HfTiSe2Te2 (P-3m1)

The starting structure is that of HfSe2 (P-3m1), with 1/2 of the Hf replaced by Ti and 1/2 of the Se replaced by Te in one ordered arrangement.

VASP relaxed the cell in rev-vdW-DF2, with PBE PAW potentials (Ti_sv, Se, Te, Hf_pv), a 500 eV cutoff, Gaussian smearing of 0.1 eV. That geometry also served for the hybrid HSE06+D3(BJ) (VASP). A copy was also relaxed with r2SCAN+D3(BJ) (GPAW).

Computing times, on virtual CPUs of a shared AMD EPYC server
Method | k-points | One run
rev-vdW-DF2 (VASP) | 11×11×3 | not given
rMS-RPBEl (VASP) | 11×11×3 | not given
r2SCAN+D3(BJ) (GPAW) | 11×11×3 | 2.8 min on 8 CPUs
HSEsol (VASP) | 6×6×2 | not given
HSE06+D3(BJ) (VASP) | 12×12×4 | not given
PBEsol+DMFT (w2dynamics) | 10×10×4 | not given
One run is the wall time to compute the 6-atom cell from scratch, at fixed geometry with those k-points, plus any analysis of its bands, orbitals and charges, which differs between methods. HSE06+D3(BJ) (VASP) takes its exact exchange from every second k-point along each axis. DMFT's k-points and times are for primitive cells, which can have fewer atoms, and one run covers its bands and all the iterations of its loop.

HSE06+D3(BJ) tends to make a metal's bands too wide and its moments too large, so a GGA is often nearer to measurement. The density of states is a broadened average over interpolated bands, and can be 20% or more from the value at the Fermi level itself.

{"space_group": "P-3m1 (No. 164)", "abc_angstrom": [3.72, 3.72, 12.626], "angles": [90, 90, 120], "sites": [["Ti", "1a", 0, 0, 0], ["Se", "2d", 0.3333, 0.6667, 0.1163], ["Te", "2d", 0.6667, 0.3333, 0.3513], ["Hf", "1b", 0, 0, 0.5]]}

Property | Method and value
Formation energy (eV/atom) | rev-vdW-DF2 gives −0.944
Volume per atom (Å³) | rev-vdW-DF2 gives 25.23, r2SCAN+D3(BJ) gives 25.74
Density of states at E_F (states/eV per atom) | rev-vdW-DF2 gives 0.49, HSE06+D3(BJ) gives 0.28, r2SCAN+D3(BJ) gives 0.40

It has no band gap in rev-vdW-DF2. It has none in HSE06+D3(BJ) either. With 15×15×4 k-points in place of 11×11×3, rev-vdW-DF2 gives a density of states at E_F of 0.45 states/eV per atom. Dynamical mean-field theory (PBEsol+DMFT in w2dynamics; U = 3.7 eV and J = 0.57 eV on Ti d; a static U of 3 eV on Se p and 2 eV on Te p) describes the paramagnet at 600 K. Such results depend on U and J, and some true Mott insulators stay metals. The paramagnet is a Fermi liquid. It has a mass enhancement of 1.1 and no large unscreened d moment.